Relaxed structures from a DFT study of Si on S's site in MoS2 (R3m)

They can include metastable forms and reference structures, such as a clean host or a free molecule. Learned potentials proposed many of the starting structures, and made any amorphous part.

A periodic cell (Mo16S31Si, charge -2), relaxed in r2SCAN+rVV10:
48
Lattice="6.3508 -3.6667 -6.1949 0 7.3333 -6.1949 6.3508 3.6667 6.1949" pbc="T T T"
Mo 6.352 3.664 -12.378
Si 6.358 3.679 -7.972
S 4.775 0.932 -7.752
S 7.929 0.932 -7.752
S 3.196 3.665 -7.751
S 4.776 6.401 -7.751
S 9.508 3.666 -7.748
S 1.591 6.414 -7.739
S 7.929 6.401 -7.748
S 11.112 6.413 -7.738
Mo 6.352 1.831 -6.184
Mo 4.764 4.584 -6.184
Mo 7.943 4.585 -6.179
S 6.351 3.665 -4.655
S 6.352 -1.841 -4.63
S 4.748 0.918 -4.641
S 7.955 0.917 -4.639
S 3.169 3.648 -4.645
S 9.537 3.647 -4.641
S 1.587 6.416 -4.629
S 4.775 6.428 -4.64
S 7.929 6.431 -4.638
S 11.117 6.415 -4.627
S 3.175 1.832 -1.555
S 6.351 1.833 -1.567
S 9.528 1.831 -1.555
S 4.766 4.581 -1.566
S 7.937 4.58 -1.567
S 6.351 7.331 -1.554
S 0.001 1.833 -1.546
Mo 3.179 0.004 0.002
Mo 6.352 0.012 -0.008
Mo 9.525 0.005 0.004
Mo 1.591 2.749 0.001
Mo 11.112 2.75 0.001
Mo 4.769 2.752 -0.01
Mo 7.934 2.751 -0.01
Mo 3.184 5.49 -0.008
Mo 6.352 5.491 -0.009
Mo 9.518 5.49 -0.01
Mo 4.767 8.244 0.004
Mo 7.938 8.244 0.002
S 4.768 4.578 1.547
S 7.936 4.578 1.546
S 3.186 1.837 1.553
S 6.352 1.838 1.551
S 9.518 1.839 1.555
S 6.354 7.323 1.554

A periodic cell (Mo16S31Si), relaxed in r2SCAN+rVV10:
48
Lattice="6.3508 -3.6667 -6.1949 0 7.3333 -6.1949 6.3508 3.6667 6.1949" pbc="T T T"
Mo 6.351 3.667 -12.369
S 6.351 -1.837 -7.723
Si 6.35 3.664 -7.725
S 1.585 6.418 -7.723
S 11.117 6.418 -7.722
Mo 6.351 1.753 -6.227
Mo 4.691 4.624 -6.229
Mo 8.011 4.623 -6.229
S 6.351 3.668 -4.763
S 6.351 -1.842 -4.613
S 4.744 0.919 -4.644
S 7.959 0.919 -4.645
S 3.169 3.648 -4.646
S 9.533 3.648 -4.647
S 1.578 6.423 -4.614
S 4.772 6.433 -4.641
S 7.929 6.432 -4.642
S 11.125 6.423 -4.613
S 4.747 -0.873 -1.568
S 7.956 -0.872 -1.568
S 6.352 1.849 -1.557
S 1.609 4.548 -1.573
S 11.093 4.548 -1.572
S 4.778 4.574 -1.561
S 7.925 4.574 -1.56
S 3.217 7.332 -1.571
S 9.487 7.332 -1.571
S 3.178 1.834 -1.543
S 9.525 1.834 -1.542
S 6.351 7.335 -1.544
Mo 3.176 0.013 0.021
Mo 6.351 0.015 -0.012
Mo 9.526 0.013 0.023
Mo 1.599 2.743 0.018
Mo 11.103 2.743 0.019
Mo 4.766 2.751 0.007
Mo 7.936 2.751 0.008
Mo 3.186 5.492 -0.022
Mo 6.351 5.498 0.001
Mo 9.516 5.492 -0.02
Mo 4.776 8.243 0.02
Mo 7.926 8.243 0.02
S 3.185 1.841 1.574
S 6.351 1.832 1.558
S 9.517 1.842 1.575
S 4.759 4.587 1.553
S 7.943 4.587 1.554
S 6.351 7.32 1.569

A periodic cell (Mo16S31Si, charge -1, atomic moments summing to 0.6 μB), relaxed in r2SCAN+rVV10:
48
Lattice="6.3508 -3.6667 -6.1949 0 7.3333 -6.1949 6.3508 3.6667 6.1949" pbc="T T T"
Mo 6.351 3.666 -12.375
Si 6.352 3.671 -7.839
S 6.351 -1.833 -7.732
S 1.588 6.415 -7.731
S 11.114 6.415 -7.731
Mo 4.756 -0.917 -6.186
Mo 6.351 1.796 -6.194
Mo 1.583 4.577 -6.182
Mo 4.729 4.604 -6.195
Mo 7.973 4.604 -6.194
S 6.351 3.668 -4.693
S 6.351 -1.837 -4.626
S 4.743 0.917 -4.637
S 7.96 0.917 -4.637
S 3.166 3.648 -4.638
S 9.537 3.647 -4.639
S 1.585 6.419 -4.624
S 4.773 6.435 -4.636
S 7.929 6.435 -4.636
S 11.117 6.419 -4.623
S 4.763 -0.908 -1.559
S 7.939 -0.908 -1.558
S 6.351 1.84 -1.561
S 1.59 4.58 -1.561
S 4.771 4.58 -1.562
S 7.932 4.58 -1.561
S 11.112 4.58 -1.56
S 3.181 7.334 -1.558
S 9.522 7.334 -1.558
S 3.177 1.833 -1.549
S 9.525 1.833 -1.549
S 6.351 7.334 -1.548
Mo 3.179 0.008 0.011
Mo 6.351 0.015 -0.008
Mo 9.523 0.008 0.012
Mo 1.595 2.75 0.009
Mo 4.768 2.753 -0.001
Mo 7.934 2.753 -0.001
Mo 3.186 5.493 -0.01
Mo 6.351 5.496 -0.002
Mo 9.516 5.493 -0.01
Mo 4.768 8.244 0.013
S 3.185 1.84 1.562
S 6.351 1.837 1.555
S 9.518 1.84 1.563
S 4.764 4.582 1.553
S 7.938 4.582 1.553
S 6.351 7.324 1.563

A periodic cell (Mo16S31Si, charge -2), relaxed in r2SCAN+rVV10:
48
Lattice="6.3508 -3.6667 -6.1949 0 7.3333 -6.1949 6.3508 3.6667 6.1949" pbc="T T T"
S 6.353 3.668 -7.73
S 1.595 6.414 -7.745
Mo 6.353 1.828 -6.21
Mo 4.764 4.585 -6.204
Mo 7.942 4.585 -6.203
S 6.352 -1.827 -4.65
S 4.774 0.934 -4.642
S 7.932 0.934 -4.641
S 3.2 3.661 -4.639
S 9.506 3.661 -4.639
S 1.598 6.412 -4.648
S 4.78 6.405 -4.638
S 7.926 6.406 -4.639
S 11.108 6.413 -4.649
Si 6.351 3.662 -4.415
S 4.778 -0.907 -1.556
S 7.927 -0.907 -1.556
S 0.003 1.835 -1.553
S 3.178 1.832 -1.565
S 6.352 1.836 -1.587
S 9.527 1.832 -1.566
S 1.604 4.584 -1.561
S 4.766 4.581 -1.582
S 7.939 4.581 -1.584
S 11.102 4.585 -1.562
S 3.181 7.315 -1.551
S 6.353 7.336 -1.561
S 9.524 7.316 -1.553
S 4.761 10.079 -1.55
Mo 0.002 0 -0.003
Mo 3.186 0.004 -0.003
Mo 6.352 0.016 0.006
Mo 9.52 0.004 -0.004
Mo 1.597 2.753 -0.005
Mo 4.775 2.753 -0.025
Mo 7.93 2.753 -0.025
Mo 11.109 2.754 -0.007
Mo 3.185 5.491 0.004
Mo 6.353 5.488 -0.025
Mo 9.521 5.491 0.003
Mo 4.764 8.241 -0.004
Mo 7.942 8.241 -0.004
S 3.19 1.839 1.546
S 6.353 1.846 1.545
S 9.516 1.84 1.544
S 4.776 4.576 1.542
S 7.931 4.576 1.541
S 6.353 7.317 1.545

A periodic cell (Mo16S31Si), relaxed in r2SCAN+rVV10:
48
Lattice="6.3508 -3.6667 -6.1949 0 7.3333 -6.1949 6.3508 3.6667 6.1949" pbc="T T T"
S 6.35 3.672 -7.65
Mo 6.351 1.765 -6.181
Mo 4.702 4.614 -6.161
Mo 7.999 4.614 -6.164
S 6.35 -1.831 -4.652
S 4.737 0.897 -4.637
S 7.965 0.897 -4.638
S 3.142 3.653 -4.629
Si 6.353 3.669 -4.64
S 9.559 3.653 -4.63
S 1.584 6.417 -4.645
S 11.117 6.416 -4.645
S 4.758 6.453 -4.622
S 7.943 6.452 -4.623
S 1.59 -0.915 -1.555
S 3.178 1.829 -1.567
S 6.351 1.843 -1.573
S 9.524 1.829 -1.568
S 1.605 4.574 -1.558
S 4.781 4.571 -1.578
S 7.921 4.571 -1.577
S 11.097 4.574 -1.557
S 3.187 7.328 -1.554
S 6.351 7.338 -1.564
S 9.515 7.329 -1.552
S 4.765 -0.902 -1.547
S 7.936 -0.902 -1.548
Mo 3.177 0.011 -0.001
Mo 6.351 0.017 0.005
Mo 9.525 0.01 -0.002
Mo 1.599 2.743 -0.011
Mo 7.933 2.75 -0.018
Mo 11.102 2.743 -0.01
Mo 4.768 2.75 -0.018
Mo 3.19 5.491 -0.01
Mo 6.35 5.498 -0.018
Mo 9.511 5.491 -0.009
Mo 4.772 8.246 -0.006
Mo 7.929 8.245 -0.005
S 9.517 1.84 1.55
S 6.351 1.851 1.548
S 4.776 4.578 1.54
S 7.925 4.577 1.541
S 6.35 7.328 1.547
S 3.185 1.841 1.55
S 4.761 2.752 4.639
S 6.351 5.499 4.635
Mo 6.351 3.667 6.191

A periodic cell (Mo16S31Si, charge -1, atomic moments summing to 0.6 μB), relaxed in r2SCAN+rVV10:
48
Lattice="6.3508 -3.6667 -6.1949 0 7.3333 -6.1949 6.3508 3.6667 6.1949" pbc="T T T"
S 6.351 3.67 -7.699
Mo 6.351 1.797 -6.202
Mo 4.731 4.601 -6.192
Mo 7.97 4.601 -6.192
S 6.351 -1.829 -4.649
S 4.757 0.919 -4.639
S 7.944 0.919 -4.639
S 3.174 3.659 -4.636
S 9.527 3.659 -4.636
S 1.589 6.414 -4.647
S 4.769 6.424 -4.632
S 7.933 6.424 -4.632
S 11.112 6.414 -4.646
Si 6.351 3.665 -4.544
S 1.591 -0.917 -1.552
S 4.77 -0.9 -1.555
S 7.932 -0.9 -1.555
S 3.178 1.833 -1.561
S 6.351 1.839 -1.572
S 9.523 1.833 -1.561
S 1.606 4.578 -1.561
S 4.771 4.577 -1.573
S 7.931 4.577 -1.573
S 11.096 4.578 -1.561
S 3.186 7.321 -1.556
S 6.351 7.335 -1.561
S 9.516 7.321 -1.556
Mo 3.18 0.007 -0.002
Mo 6.351 0.015 0.004
Mo 9.521 0.007 -0.002
Mo 1.596 2.751 -0.005
Mo 4.769 2.752 -0.013
Mo 7.932 2.752 -0.013
Mo 11.105 2.751 -0.005
Mo 3.186 5.492 -0.003
Mo 6.351 5.495 -0.014
Mo 9.516 5.492 -0.003
Mo 4.766 8.243 -0.005
Mo 7.935 8.243 -0.005
S 4.772 4.58 1.546
S 7.93 4.58 1.546
S 6.351 7.326 1.549
S 3.184 1.839 1.551
S 6.351 1.844 1.551
S 9.518 1.838 1.551
S 4.76 2.75 4.643
S 6.351 5.502 4.641
Mo 6.351 3.667 6.192

A periodic cell (Mo32S63Si, charge -2), relaxed in r2SCAN+rVV10:
96
Lattice="-12.7017 0 0 -6.3508 -11 0 -6.3508 -3.6667 12.3898" pbc="T T T"
S -15.87 -9.162 1.54
S -12.702 -9.157 1.537
S -9.534 -9.162 1.54
S -6.351 -9.166 1.549
S -14.282 -6.421 1.536
S -11.122 -6.421 1.536
S -7.941 -6.417 1.549
S -4.761 -6.417 1.549
S -12.702 -3.675 1.54
S -9.528 -3.669 1.549
S -3.175 -3.668 1.549
S -11.114 -0.917 1.548
S -7.938 -0.915 1.549
S -4.764 -0.915 1.549
S -1.589 -0.917 1.548
S -6.351 -3.667 1.551
S -15.871 -11.012 4.647
S -12.702 -11.002 4.649
S -9.533 -11.012 4.647
S -17.473 -8.238 4.647
S -7.931 -8.237 4.647
S -15.879 -5.499 4.649
S -9.524 -5.499 4.649
S -6.351 -5.498 4.648
S -7.937 -2.751 4.648
S -4.765 -2.751 4.647
S -14.304 -2.749 4.646
S -11.099 -2.749 4.646
S -19.053 -10.999 4.668
S -14.292 -8.251 4.653
S -11.112 -8.251 4.653
S -12.702 -5.497 4.652
Mo -17.463 -10.082 6.195
Mo -14.29 -10.089 6.202
Mo -11.113 -10.089 6.202
Mo -7.941 -10.082 6.195
Mo -15.883 -7.331 6.202
Mo -12.702 -7.333 6.203
Mo -9.521 -7.331 6.202
Mo -6.351 -7.326 6.206
Mo -14.294 -4.58 6.201
Mo -11.11 -4.58 6.201
Mo -7.936 -4.582 6.202
Mo -4.766 -4.582 6.202
Mo -12.702 -1.837 6.195
Mo -9.52 -1.836 6.206
Mo -6.351 -1.836 6.202
Mo -3.182 -1.837 6.206
S -15.896 -11.002 7.76
S -12.702 -11.004 7.757
S -9.508 -11.002 7.76
S -17.476 -8.264 7.76
S -14.294 -8.252 7.752
S -11.11 -8.252 7.753
S -7.928 -8.264 7.76
S -15.881 -5.497 7.757
S -12.702 -5.494 7.752
S -9.523 -5.497 7.757
S -6.351 -5.497 7.757
S -7.937 -2.751 7.757
S -4.766 -2.751 7.757
S -14.283 -2.733 7.76
S -11.121 -2.733 7.759
Si -19.053 -11 7.961
S -22.234 -12.836 10.82
S -19.053 -12.83 10.799
S -15.872 -12.836 10.819
S -12.702 -12.833 10.829
S -20.638 -10.085 10.799
S -17.468 -10.085 10.799
S -14.29 -10.081 10.827
S -11.114 -10.081 10.828
S -19.053 -7.327 10.82
S -15.875 -7.335 10.828
S -12.702 -7.333 10.832
S -9.529 -7.335 10.828
S -17.465 -4.583 10.829
S -14.288 -4.585 10.828
S -11.117 -4.584 10.828
S -7.939 -4.583 10.829
Mo -19.053 -14.664 12.385
Mo -20.636 -11.914 12.36
Mo -17.469 -11.914 12.36
Mo -14.29 -11.915 12.381
Mo -11.114 -11.915 12.381
Mo -22.226 -9.168 12.385
Mo -19.053 -9.172 12.36
Mo -15.88 -9.168 12.385
Mo -12.702 -9.167 12.385
Mo -17.464 -6.418 12.381
Mo -14.29 -6.416 12.385
Mo -11.114 -6.416 12.385
Mo -7.94 -6.418 12.381
Mo -15.876 -3.667 12.381
Mo -9.528 -3.667 12.381
Mo -6.351 -3.667 12.383

A periodic cell (Mo32S63Si), relaxed in r2SCAN+rVV10:
96
Lattice="-12.7017 0 0 -6.3508 -11 0 -6.3508 -3.6667 12.3898" pbc="T T T"
S -15.875 -9.168 1.545
S -12.702 -9.169 1.537
S -9.528 -9.167 1.545
S -14.29 -6.418 1.537
S -11.113 -6.418 1.536
S -7.943 -6.414 1.539
S -4.759 -6.415 1.539
S -12.701 -3.671 1.544
S -9.525 -3.675 1.539
S -6.351 -3.669 1.542
S -3.176 -3.675 1.539
S -11.113 -0.919 1.55
S -7.933 -0.917 1.54
S -4.768 -0.917 1.54
S -6.351 -9.167 1.55
S -1.589 -0.919 1.55
S -19.053 -10.998 4.742
S -15.866 -11.013 4.664
S -12.702 -11.004 4.652
S -9.537 -11.013 4.665
S -14.293 -8.25 4.652
S -11.11 -8.25 4.652
S -17.473 -8.232 4.666
S -7.93 -8.231 4.666
S -15.882 -5.496 4.652
S -12.702 -5.495 4.651
S -9.521 -5.496 4.652
S -6.351 -5.499 4.658
S -14.308 -2.75 4.665
S -11.095 -2.751 4.665
S -7.939 -2.748 4.657
S -4.763 -2.748 4.657
Mo -22.24 -12.839 6.227
Mo -15.865 -12.838 6.227
Mo -12.702 -12.834 6.209
Mo -17.416 -10.055 6.239
Mo -14.28 -10.086 6.207
Mo -11.123 -10.086 6.207
Mo -7.987 -10.054 6.24
Mo -19.052 -7.316 6.228
Mo -15.877 -7.322 6.208
Mo -12.701 -7.332 6.203
Mo -9.526 -7.322 6.208
Mo -17.467 -4.58 6.21
Mo -14.297 -4.588 6.207
Mo -11.106 -4.588 6.207
Mo -7.936 -4.58 6.209
Mo -12.701 -1.888 6.239
Si -19.052 -10.999 7.767
S -15.848 -11.003 7.78
S -12.702 -11.002 7.763
S -9.555 -11.003 7.78
S -17.454 -8.222 7.781
S -14.286 -8.247 7.758
S -11.117 -8.247 7.758
S -7.949 -8.222 7.78
S -15.88 -5.496 7.763
S -12.702 -5.502 7.757
S -9.523 -5.496 7.763
S -6.351 -5.483 7.77
S -14.307 -2.771 7.779
S -11.095 -2.771 7.779
S -7.926 -2.755 7.769
S -4.776 -2.755 7.77
S -22.232 -12.838 10.825
S -19.052 -12.817 10.81
S -15.873 -12.838 10.826
S -12.702 -12.837 10.83
S -20.624 -10.095 10.81
S -17.482 -10.095 10.809
S -14.287 -10.089 10.824
S -11.116 -10.089 10.824
S -19.053 -7.33 10.825
S -15.879 -7.331 10.824
S -12.701 -7.335 10.824
S -9.524 -7.331 10.824
S -17.467 -4.584 10.83
S -14.293 -4.585 10.824
S -11.109 -4.586 10.825
S -7.937 -4.584 10.83
Mo -20.64 -11.919 12.373
Mo -17.465 -11.919 12.372
Mo -14.289 -11.92 12.381
Mo -11.114 -11.92 12.381
Mo -19.053 -9.169 12.372
Mo -15.881 -9.171 12.364
Mo -12.701 -9.169 12.377
Mo -9.522 -9.171 12.365
Mo -17.465 -6.418 12.38
Mo -14.289 -6.418 12.377
Mo -11.113 -6.418 12.377
Mo -7.937 -6.417 12.381
Mo -15.878 -3.668 12.381
Mo -12.701 -3.665 12.365
Mo -9.525 -3.668 12.381
Mo -6.351 -3.668 12.386

A periodic cell (Mo32S63Si, charge -1, atomic moments summing to 0.6 μB), relaxed in r2SCAN+rVV10:
96
Lattice="-12.7017 0 0 -6.3508 -11 0 -6.3508 -3.6667 12.3898" pbc="T T T"
Mo 0 -0.001 -0.001
S -12.702 -9.167 1.545
S -14.289 -6.418 1.545
S -11.114 -6.418 1.545
S -7.94 -6.416 1.55
S -4.762 -6.416 1.55
S -9.525 -3.67 1.55
S -7.936 -0.918 1.55
S -15.875 -9.167 1.551
S -9.528 -9.167 1.551
S -6.351 -9.167 1.554
S -12.702 -3.67 1.551
S -6.351 -3.668 1.551
S -3.176 -3.669 1.55
S -11.113 -0.918 1.555
S -4.765 -0.918 1.55
S -1.588 -0.918 1.555
S -15.868 -11.013 4.647
S -12.701 -11.003 4.645
S -9.535 -11.012 4.647
S -14.292 -8.252 4.65
S -11.111 -8.252 4.65
S -17.471 -8.235 4.647
S -7.933 -8.235 4.646
S -15.88 -5.499 4.645
S -12.701 -5.498 4.649
S -9.522 -5.498 4.645
S -6.351 -5.498 4.646
S -14.305 -2.752 4.645
S -11.098 -2.753 4.645
S -7.936 -2.752 4.645
S -4.764 -2.751 4.646
S -19.052 -10.999 4.698
Mo -17.436 -10.065 6.206
Mo -14.287 -10.09 6.197
Mo -11.118 -10.09 6.197
Mo -7.967 -10.066 6.205
Mo -15.882 -7.326 6.197
Mo -12.703 -7.334 6.198
Mo -9.523 -7.326 6.198
Mo -6.352 -7.322 6.209
Mo -14.297 -4.583 6.196
Mo -11.107 -4.583 6.197
Mo -7.936 -4.581 6.2
Mo -4.767 -4.582 6.199
Mo -12.702 -1.866 6.205
Mo -9.517 -1.84 6.207
Mo -6.352 -1.836 6.199
Mo -3.185 -1.838 6.207
S -14.292 -8.252 7.748
S -11.113 -8.252 7.749
S -12.703 -5.498 7.748
Si -19.052 -11 7.831
S -15.876 -11.005 7.761
S -12.702 -11.004 7.754
S -9.527 -11.004 7.761
S -17.467 -8.246 7.762
S -7.937 -8.246 7.763
S -15.881 -5.498 7.754
S -9.523 -5.497 7.755
S -6.351 -5.493 7.757
S -11.11 -2.75 7.761
S -7.933 -2.753 7.757
S -4.769 -2.753 7.756
S -14.292 -2.75 7.76
S -22.23 -12.836 10.831
S -19.052 -12.829 10.821
S -15.874 -12.836 10.831
S -12.701 -12.836 10.834
S -20.635 -10.087 10.82
S -17.47 -10.088 10.82
S -14.288 -10.086 10.83
S -11.115 -10.086 10.83
S -19.052 -7.331 10.83
S -15.877 -7.333 10.829
S -12.701 -7.334 10.829
S -9.525 -7.333 10.83
S -17.465 -4.584 10.834
S -14.291 -4.585 10.83
S -11.112 -4.585 10.83
S -7.937 -4.584 10.835
Mo -20.64 -11.917 12.378
Mo -17.466 -11.917 12.378
Mo -14.29 -11.917 12.386
Mo -11.114 -11.917 12.386
Mo -19.053 -9.169 12.378
Mo -15.877 -9.167 12.38
Mo -12.702 -9.166 12.383
Mo -9.528 -9.167 12.381
Mo -17.465 -6.418 12.386
Mo -14.289 -6.418 12.383
Mo -11.115 -6.418 12.384
Mo -7.939 -6.418 12.386
Mo -15.877 -3.668 12.386
Mo -12.702 -3.669 12.381
Mo -9.527 -3.668 12.387

A periodic cell (Mo16S31Si), relaxed in HSE06:
48
Lattice="6.3508 -3.6667 -6.1949 0 7.3333 -6.1949 6.3508 3.6667 6.1949" pbc="T T T"
S 6.35 -1.833 -7.733
S 1.589 6.419 -7.729
S 11.112 6.419 -7.73
S 6.35 3.672 -7.63
Mo 6.351 1.758 -6.177
Mo 4.696 4.618 -6.164
Mo 8.006 4.618 -6.166
S 6.351 -1.833 -4.666
S 4.735 0.893 -4.653
S 7.967 0.893 -4.653
Si 6.352 3.67 -4.702
S 1.583 6.417 -4.662
S 11.118 6.417 -4.662
S 3.139 3.653 -4.648
S 9.563 3.653 -4.648
S 4.756 6.456 -4.641
S 7.946 6.455 -4.642
S 6.35 1.844 -1.553
S 4.78 4.572 -1.56
S 7.921 4.572 -1.559
S 4.763 -0.899 -1.53
S 7.938 -0.898 -1.531
S 3.176 1.831 -1.546
S 9.525 1.831 -1.546
S 1.604 4.574 -1.539
S 11.097 4.574 -1.539
S 3.189 7.329 -1.537
S 6.35 7.339 -1.544
S 9.512 7.329 -1.535
Mo 0 0.001 -0.002
Mo 3.176 0.011 0
Mo 6.351 0.013 0.003
Mo 9.527 0.011 -0.001
Mo 1.6 2.742 -0.007
Mo 4.767 2.749 -0.015
Mo 7.935 2.749 -0.015
Mo 11.102 2.742 -0.007
Mo 3.188 5.491 -0.009
Mo 6.351 5.497 -0.017
Mo 9.514 5.491 -0.009
Mo 4.774 8.244 -0.005
Mo 7.928 8.244 -0.004
S 3.184 1.84 1.534
S 6.351 1.848 1.528
S 9.518 1.84 1.534
S 4.775 4.578 1.521
S 7.926 4.578 1.522
S 6.35 7.327 1.53

A periodic cell (Mo16S31Si, charge -1, net moment 1 μB), relaxed in HSE06:
48
Lattice="6.3508 -3.6667 -6.1949 0 7.3333 -6.1949 6.3508 3.6667 6.1949" pbc="T T T"
S 6.35 -1.831 -7.728
S 6.35 3.669 -7.684
S 1.59 6.417 -7.727
S 11.111 6.418 -7.727
Mo 6.351 1.79 -6.206
Mo 4.727 4.604 -6.2
Mo 7.975 4.604 -6.2
S 6.351 -1.831 -4.664
S 4.758 0.917 -4.657
S 7.944 0.917 -4.657
S 3.173 3.661 -4.656
S 9.528 3.661 -4.656
S 1.588 6.415 -4.663
S 4.767 6.424 -4.652
S 7.935 6.423 -4.652
S 11.113 6.415 -4.663
Si 6.351 3.666 -4.596
S 4.768 -0.895 -1.54
S 7.932 -0.895 -1.54
S 3.176 1.833 -1.54
S 6.35 1.84 -1.548
S 9.524 1.833 -1.539
S 1.608 4.577 -1.544
S 4.77 4.579 -1.549
S 7.93 4.579 -1.548
S 11.092 4.577 -1.544
S 3.189 7.32 -1.54
S 6.35 7.337 -1.539
S 9.511 7.32 -1.539
Mo 0 0 -0.001
Mo 3.179 0.005 -0.001
Mo 6.351 0.011 0.002
Mo 9.523 0.005 -0.001
Mo 1.595 2.748 -0.003
Mo 11.107 2.748 -0.003
Mo 4.767 2.75 -0.009
Mo 7.935 2.75 -0.009
Mo 3.184 5.493 -0.002
Mo 6.351 5.497 -0.01
Mo 9.518 5.493 -0.002
Mo 4.767 8.245 -0.003
Mo 7.935 8.245 -0.003
S 3.182 1.837 1.535
S 6.351 1.842 1.532
S 9.519 1.837 1.535
S 4.77 4.58 1.528
S 7.931 4.58 1.528
S 6.351 7.328 1.533

A periodic cell (Mo16S31Si, charge -2), relaxed in HSE06:
48
Lattice="6.3508 -3.6667 -6.1949 0 7.3333 -6.1949 6.3508 3.6667 6.1949" pbc="T T T"
S 6.353 -1.831 -7.729
S 6.353 3.668 -7.711
S 1.595 6.414 -7.726
S 11.111 6.414 -7.726
Mo 6.353 1.827 -6.21
Mo 4.764 4.584 -6.204
Mo 7.943 4.584 -6.203
S 6.352 -1.827 -4.669
S 4.774 0.934 -4.661
S 7.932 0.934 -4.66
S 3.2 3.661 -4.658
S 9.506 3.661 -4.658
S 1.598 6.412 -4.667
S 4.78 6.405 -4.657
S 7.926 6.406 -4.658
S 11.108 6.413 -4.668
Si 6.351 3.662 -4.434
S 6.352 1.837 -1.568
S 4.765 4.582 -1.563
S 7.939 4.582 -1.565
S 4.777 -0.906 -1.537
S 7.926 -0.907 -1.537
S 3.178 1.833 -1.546
S 9.527 1.833 -1.547
S 1.604 4.585 -1.542
S 11.101 4.586 -1.543
S 3.18 7.316 -1.532
S 6.353 7.337 -1.542
S 9.524 7.317 -1.534
Mo 0.002 -0.001 -0.003
Mo 3.187 0.004 -0.003
Mo 6.353 0.015 0.006
Mo 9.52 0.003 -0.004
Mo 1.597 2.752 -0.005
Mo 4.775 2.753 -0.025
Mo 7.931 2.752 -0.025
Mo 11.109 2.753 -0.007
Mo 3.186 5.49 0.004
Mo 6.353 5.487 -0.025
Mo 9.522 5.491 0.003
Mo 4.764 8.24 -0.004
Mo 7.943 8.24 -0.004
S 3.19 1.839 1.527
S 6.354 1.846 1.526
S 9.516 1.84 1.525
S 4.776 4.576 1.523
S 7.931 4.576 1.522
S 6.353 7.317 1.526

A periodic cell (Mo16S31Si), relaxed in DD-RSH-CAM:
48
Lattice="6.3508 -3.6667 -6.1949 0 7.3333 -6.1949 6.3508 3.6667 6.1949" pbc="T T T"
S 6.35 -1.833 -7.733
S 1.589 6.419 -7.729
S 11.112 6.419 -7.729
S 6.35 3.672 -7.628
Mo 6.351 1.758 -6.179
Mo 4.696 4.618 -6.164
Mo 8.007 4.618 -6.167
S 6.351 -1.832 -4.668
S 4.736 0.894 -4.654
S 7.967 0.894 -4.654
Si 6.352 3.67 -4.694
S 1.583 6.417 -4.663
S 11.118 6.417 -4.663
S 3.139 3.654 -4.648
S 9.562 3.654 -4.649
S 4.756 6.456 -4.641
S 7.946 6.455 -4.642
S 6.35 1.844 -1.552
S 4.78 4.572 -1.559
S 7.921 4.572 -1.558
S 4.763 -0.898 -1.53
S 7.938 -0.898 -1.531
S 3.176 1.83 -1.547
S 9.524 1.83 -1.547
S 1.605 4.573 -1.539
S 11.097 4.574 -1.539
S 3.189 7.329 -1.536
S 6.35 7.339 -1.543
S 9.512 7.329 -1.535
Mo 0 0.001 -0.002
Mo 3.176 0.011 0
Mo 6.351 0.012 0.004
Mo 9.526 0.011 -0.001
Mo 1.6 2.742 -0.008
Mo 4.767 2.749 -0.015
Mo 7.935 2.749 -0.016
Mo 11.102 2.742 -0.008
Mo 3.188 5.491 -0.009
Mo 6.351 5.497 -0.017
Mo 9.514 5.491 -0.009
Mo 4.774 8.244 -0.005
Mo 7.928 8.244 -0.004
S 3.184 1.84 1.533
S 6.351 1.848 1.528
S 9.517 1.84 1.533
S 4.775 4.578 1.521
S 7.926 4.578 1.521
S 6.35 7.327 1.529

A periodic cell (Mo16S31Si, charge -1, net moment 1 μB), relaxed in DD-RSH-CAM:
48
Lattice="6.3508 -3.6667 -6.1949 0 7.3333 -6.1949 6.3508 3.6667 6.1949" pbc="T T T"
S 6.35 -1.831 -7.728
S 6.35 3.669 -7.681
S 1.59 6.418 -7.727
S 11.111 6.418 -7.727
Mo 6.351 1.79 -6.206
Mo 4.727 4.604 -6.199
Mo 7.975 4.604 -6.199
S 6.351 -1.83 -4.665
S 4.758 0.917 -4.658
S 7.944 0.917 -4.658
S 3.173 3.661 -4.656
S 9.528 3.661 -4.656
S 1.588 6.415 -4.664
S 4.767 6.424 -4.652
S 7.935 6.424 -4.652
S 11.113 6.415 -4.663
Si 6.351 3.666 -4.59
S 4.769 -0.895 -1.539
S 7.932 -0.895 -1.539
S 3.177 1.833 -1.54
S 6.35 1.84 -1.547
S 9.524 1.833 -1.54
S 1.609 4.577 -1.544
S 4.771 4.578 -1.549
S 7.93 4.578 -1.548
S 11.092 4.577 -1.543
S 3.189 7.32 -1.539
S 6.35 7.337 -1.538
S 9.511 7.32 -1.539
Mo 0 0 -0.001
Mo 3.179 0.005 -0.001
Mo 6.351 0.011 0.003
Mo 9.523 0.005 -0.001
Mo 1.596 2.748 -0.003
Mo 11.106 2.748 -0.003
Mo 4.768 2.75 -0.009
Mo 7.935 2.75 -0.009
Mo 3.184 5.493 -0.002
Mo 6.351 5.496 -0.011
Mo 9.518 5.493 -0.002
Mo 4.767 8.245 -0.003
Mo 7.935 8.245 -0.003
S 3.183 1.837 1.534
S 6.351 1.842 1.531
S 9.519 1.837 1.534
S 4.771 4.58 1.527
S 7.931 4.58 1.527
S 6.351 7.327 1.532
